Relaxed structures: InAlN2

In InAlN2, every In atom was replaced by Sc, Ga or Y. Each began in the structure of InAlN2, and the atoms and the lattice relaxed within its symmetry.

YAlN2 (R3m), relaxed in PBE (VASP):
{"group": "R3m", "cell": {"a": 3.412, "c": 17.171}, "sites": [["Al", "3a", 0, 0, 0.4974], ["N", "3a", 0, 0, 0.3873], ["N", "3a", 0, 0, 0.8649], ["Y", "3a", 0, 0, 0.0004]]}

GaAlN2 (R3m), held on the lattice of InAlN2, relaxed in PBE (VASP):
{"group": "R3m", "cell": {"a": 3.33, "c": 16.547}, "sites": [["Al", "3a", 0, 0, 0.4999], ["Ga", "3a", 0, 0, 0.0002], ["N", "3a", 0, 0, 0.3781], ["N", "3a", 0, 0, 0.8718]]}
